Relaxed structures: Al2S2Se

In Al2S2Se, a fraction x of the Se atoms was replaced by Te. Every composition used one cell of 10 atoms with 2 of these sites, and the atoms and the lattice relaxed.

Al2S2Se (C2/m), relaxed in rev-vdW-DF2 (VASP):
{"group": "C2/m", "cell": {"a": 19.513, "b": 3.59, "c": 6.054, "beta": 93.63}, "sites": [["Al", "4i", 0.1162, 0, 0.4271], ["Al", "4i", 0.155, 0.5, 0.0076], ["S", "4i", 0.0634, 0.5, 0.2604], ["S", "4i", 0.1066, 0, 0.7919], ["Se", "4i", 0.2218, 0, 0.2352]]}

Al2S2Te (C2/m), relaxed in rev-vdW-DF2 (VASP):
{"group": "C2/m", "cell": {"a": 20.758, "b": 3.693, "c": 6.132, "beta": 95.06}, "sites": [["Al", "4i", 0.1085, 0, 0.4252], ["Al", "4i", 0.1415, 0.5, 0.0086], ["S", "4i", 0.0588, 0.5, 0.2596], ["S", "4i", 0.0995, 0, 0.7872], ["Te", "4i", 0.218, 0, 0.2412]]}
